Relaxed structures: CdSe

One point defect at a time was put into CdSe: Se vacancy (site 3 of 3); Cd vacancy (site 1 of 3). The perfect cell has 42 atoms. Its lattice was held, and the atoms relaxed.

A neutral Se vacancy (site 3 of 3) in CdSe (R3m), 42-atom cell, relaxed in r2SCAN:
{"group": "R3", "cell": {"a": 11.48, "c": 31.859}, "sites": [["Cd", "3a", 0, 0, 0.1038], ["Cd", "3a", 0, 0, 0.3506], ["Cd", "3a", 0, 0, 0.5717], ["Cd", "9b", 0.0405, 0.2331, 0.2364], ["Cd", "9b", 0.0407, 0.2093, 0.0213], ["Cd", "9b", 0.0496, 0.24, 0.794], ["Cd", "9b", 0.1438, 0.7191, 0.1284], ["Cd", "9b", 0.1439, 0.7146, 0.5725], ["Cd", "9b", 0.1477, 0.7245, 0.3489], ["Se", "3a", 0, 0, 0.2669], ["Se", "3a", 0, 0, 0.4878], ["Se", "9b", 0.042, 0.2229, 0.1515], ["Se", "9b", 0.0473, 0.2351, 0.9363], ["Se", "9b", 0.0579, 0.2453, 0.7099], ["Se", "9b", 0.1428, 0.7209, 0.0442], ["Se", "9b", 0.1443, 0.7166, 0.4888], ["Se", "9b", 0.1449, 0.72, 0.265]]}

A neutral Se vacancy (site 3 of 3) in CdSe (R3m), 42-atom cell, relaxed in PBEsol:
{"group": "R3", "cell": {"a": 11.383, "c": 31.587}, "sites": [["Cd", "3a", 0, 0, 0.065], ["Cd", "3a", 0, 0, 0.2859], ["Cd", "3a", 0, 0, 0.8185], ["Cd", "9b", 0.0397, 0.2052, 0.7359], ["Cd", "9b", 0.0402, 0.2332, 0.9507], ["Cd", "9b", 0.0496, 0.2398, 0.5081], ["Cd", "9b", 0.1437, 0.7189, 0.8425], ["Cd", "9b", 0.1442, 0.7144, 0.2868], ["Cd", "9b", 0.1481, 0.7252, 0.0632], ["Se", "3a", 0, 0, 0.202], ["Se", "3a", 0, 0, 0.9812], ["Se", "9b", 0.0419, 0.2227, 0.8657], ["Se", "9b", 0.0472, 0.2349, 0.6508], ["Se", "9b", 0.0587, 0.2463, 0.424], ["Se", "9b", 0.1429, 0.7218, 0.7583], ["Se", "9b", 0.1443, 0.7167, 0.2031], ["Se", "9b", 0.1447, 0.72, 0.9792]]}

A neutral Cd vacancy (site 1 of 3) in CdSe (R3m), 42-atom cell, relaxed in r2SCAN:
{"group": "R3", "cell": {"a": 11.48, "c": 31.859}, "sites": [["Cd", "3a", 0, 0, 0.4128], ["Cd", "3a", 0, 0, 0.6342], ["Cd", "9b", 0.0474, 0.2386, 0.0801], ["Cd", "9b", 0.0477, 0.2395, 0.3015], ["Cd", "9b", 0.0582, 0.246, 0.5247], ["Cd", "9b", 0.1374, 0.717, 0.8583], ["Cd", "9b", 0.1438, 0.7141, 0.6321], ["Cd", "9b", 0.1486, 0.7112, 0.4134], ["Se", "3a", 0, 0, 0.329], ["Se", "3a", 0, 0, 0.5507], ["Se", "3a", 0, 0, 0.7784], ["Se", "9b", 0.0473, 0.2371, 0.9961], ["Se", "9b", 0.0492, 0.2398, 0.2178], ["Se", "9b", 0.0502, 0.2394, 0.4405], ["Se", "9b", 0.1414, 0.7121, 0.3291], ["Se", "9b", 0.1421, 0.714, 0.7741], ["Se", "9b", 0.1555, 0.7097, 0.5499]]}

A neutral Cd vacancy (site 1 of 3) in CdSe (R3m), 42-atom cell, relaxed in PBEsol:
{"group": "R3", "cell": {"a": 11.383, "c": 31.587}, "sites": [["Cd", "3a", 0, 0, 0.2054], ["Cd", "3a", 0, 0, 0.9843], ["Cd", "9b", 0.0475, 0.2387, 0.6516], ["Cd", "9b", 0.0476, 0.2398, 0.873], ["Cd", "9b", 0.0594, 0.2469, 0.0963], ["Cd", "9b", 0.1368, 0.7173, 0.43], ["Cd", "9b", 0.1436, 0.7141, 0.2031], ["Cd", "9b", 0.1497, 0.7107, 0.9848], ["Se", "3a", 0, 0, 0.1219], ["Se", "3a", 0, 0, 0.3515], ["Se", "3a", 0, 0, 0.9004], ["Se", "9b", 0.0472, 0.2367, 0.5675], ["Se", "9b", 0.0495, 0.2401, 0.7892], ["Se", "9b", 0.0508, 0.24, 0.0119], ["Se", "9b", 0.1414, 0.7118, 0.9005], ["Se", "9b", 0.1419, 0.7142, 0.3457], ["Se", "9b", 0.1587, 0.7087, 0.1208]]}
